Monoclinic Ta4Se7S from first principles

Ta4Se7S was modelled from WSe2 (P63/mmc) by replacing 12.5% of the Se by S in an ordered pattern, then replacing W by Ta.

Method
Structure relaxed by PBE+D3(BJ) in the program VASP.

Computing times, on virtual CPUs of a shared server
Method | k-points | One run
PBE+D3(BJ) (VASP) | 10×6×10 | 4.6 min on 12 CPUs
One run is the wall time to compute the 12-atom cell from scratch, at fixed geometry with those k-points, plus any analysis of its bands, orbitals and charges, which differs between methods.

The density of states is a broadened average over interpolated bands, and can be 20% or more from the value at the Fermi level itself. The formation energy's elemental references include the S8 molecule.

Structure
The crystal is monoclinic (Cm). Its primitive cell in POSCAR format:
Ta4Se7S
1.0
0 -3.4064 0
5.9109 0 0.0024
-2.9531 1.7032 12.6169
S Se Ta
1 7 4
Direct
0.5622 0.8934 0.1244
0.0574 0.3923 0.1147
0.309 0.975 0.618
0.8086 0.4758 0.6172
0.6919 0.0239 0.3838
0.1886 0.524 0.3771
0.4424 0.1084 0.8848
0.9429 0.6096 0.8858
0.1228 0.801 0.2455
0.6229 0.2785 0.2457
0.8756 0.2105 0.7513
0.3758 0.7076 0.7516

Properties
Property | PBE+D3(BJ)
Formation energy (eV/atom) | −0.847
Volume per atom (Å³) | 21.17
Density of states within 0.4 eV of E_F (states/eV per atom) | 0.63

It has no band gap in PBE+D3(BJ), and the states at the Fermi level are mainly Ta d.